Relaxed structures: Pt2GeSi

The outermost plane of Ge on both faces of a (100) film of Pt2GeSi was replaced by Ti, Zr or Sn. The film has 12 atoms in its cell. They relaxed, at the in-plane lattice that an earlier step gave it.

A (100) film of Pt2GeSi, about 7 Å thick ({110} on the underlying tetragonal axes), relaxed in PBEsol (VASP):
12
Lattice="4.9058 0 0 0 5.0147 0 0 0 17.9024" pbc="T T F"
Ge 0 3.385 6.365
Pt 0 0.924 6.453
Si 2.453 1.635 6.578
Pt 2.453 4.1 6.616
Pt 2.453 0.899 8.951
Ge 0 1.619 8.951
Si 2.453 3.355 8.951
Pt 0 4.072 8.951
Si 2.453 1.635 11.324
Pt 2.453 4.1 11.286
Pt 0 0.924 11.45
Ge 0 3.385 11.537

A (100) film of Pt2GeSi, about 7 Å thick ({110} on the underlying tetragonal axes), with Ti for the outermost Ge, relaxed in PBEsol (VASP):
12
Lattice="4.9058 0 0 0 5.0147 0 0 0 18.1653" pbc="T T F"
Pt 0 0.821 6.64
Ti 0 3.265 6.576
Si 2.453 1.663 6.662
Pt 2.453 4.169 6.76
Pt 2.453 0.95 9.083
Ge 0 1.693 9.083
Si 2.453 3.388 9.083
Pt 0 4.166 9.083
Pt 2.453 4.169 11.405
Pt 0 0.821 11.526
Si 2.453 1.663 11.503
Ti 0 3.265 11.589

A (100) film of Pt2GeSi, about 7 Å thick ({110} on the underlying tetragonal axes), with Zr for the outermost Ge, relaxed in PBEsol (VASP):
12
Lattice="4.9058 0 0 0 5.0147 0 0 0 18.1653" pbc="T T F"
Zr 0 3.299 6.017
Pt 0 0.863 6.705
Si 2.453 1.633 6.737
Pt 2.453 4.149 6.753
Pt 2.453 0.901 9.083
Ge 0 1.739 9.083
Si 2.453 3.359 9.083
Pt 0 4.148 9.083
Si 2.453 1.633 11.428
Pt 2.453 4.149 11.412
Pt 0 0.863 11.46
Zr 0 3.299 12.149

A (100) film of Pt2GeSi, about 7 Å thick ({110} on the underlying tetragonal axes), with Sn for the outermost Ge, relaxed in PBEsol (VASP):
12
Lattice="4.9058 0 0 0 5.0147 0 0 0 18.1653" pbc="T T F"
Sn 0 3.358 5.952
Pt 0 0.885 6.637
Si 2.453 1.641 6.778
Pt 2.453 4.122 6.828
Pt 2.453 0.88 9.083
Ge 0 1.688 9.083
Si 2.453 3.328 9.083
Pt 0 4.126 9.083
Pt 2.453 4.122 11.337
Si 2.453 1.641 11.387
Pt 0 0.885 11.528
Sn 0 3.358 12.214
